Relaxed structures: WMo3Se8

Biaxial strain was applied to WMo3Se8 in the (0001) plane. Positive strain is tensile. The atoms and the rest of the lattice relaxed, so that the only stress is the imposed one.

WMo3Se8 (P-6m2), +0.5% biaxial strain in the (0001) plane, relaxed in rev-vdW-DF2 (VASP):
{"group": "P-6m2", "cell": {"a": 3.319, "c": 26.016}, "sites": [["Mo", "1f", "2/3", "1/3", 0.5], ["Mo", "2h", "1/3", "2/3", 0.2504], ["Se", "2h", "1/3", "2/3", 0.0646], ["Se", "2h", "1/3", "2/3", 0.4357], ["Se", "2i", "2/3", "1/3", 0.1861], ["Se", "2i", "2/3", "1/3", 0.3146], ["W", "1e", "2/3", "1/3", 0]]}

WMo3Se8 (P-6m2), +1% biaxial strain in the (0001) plane, relaxed in rev-vdW-DF2 (VASP):
{"group": "P-6m2", "cell": {"a": 3.336, "c": 25.957}, "sites": [["Mo", "1f", "2/3", "1/3", 0.5], ["Mo", "2h", "1/3", "2/3", 0.2504], ["Se", "2h", "1/3", "2/3", 0.0645], ["Se", "2h", "1/3", "2/3", 0.4358], ["Se", "2i", "2/3", "1/3", 0.1862], ["Se", "2i", "2/3", "1/3", 0.3145], ["W", "1e", "2/3", "1/3", 0]]}

WMo3Se8 (P-6m2), +1.5% biaxial strain in the (0001) plane, relaxed in rev-vdW-DF2 (VASP):
{"group": "P-6m2", "cell": {"a": 3.352, "c": 25.897}, "sites": [["Mo", "1f", "2/3", "1/3", 0.5], ["Mo", "2h", "1/3", "2/3", 0.2504], ["Se", "2h", "1/3", "2/3", 0.0645], ["Se", "2h", "1/3", "2/3", 0.4359], ["Se", "2i", "2/3", "1/3", 0.1863], ["Se", "2i", "2/3", "1/3", 0.3145], ["W", "1e", "2/3", "1/3", 0]]}

WMo3Se8 (P-6m2), +1.5% biaxial strain in the (0001) plane, other dimensions held, relaxed in rev-vdW-DF2 (VASP):
{"group": "P-6m2", "cell": {"a": 3.352, "c": 26.065}, "sites": [["Mo", "1f", "2/3", "1/3", 0.5], ["Mo", "2h", "1/3", "2/3", 0.2505], ["Se", "2h", "1/3", "2/3", 0.0641], ["Se", "2h", "1/3", "2/3", 0.4363], ["Se", "2i", "2/3", "1/3", 0.1868], ["Se", "2i", "2/3", "1/3", 0.3142], ["W", "1e", "2/3", "1/3", 0]]}
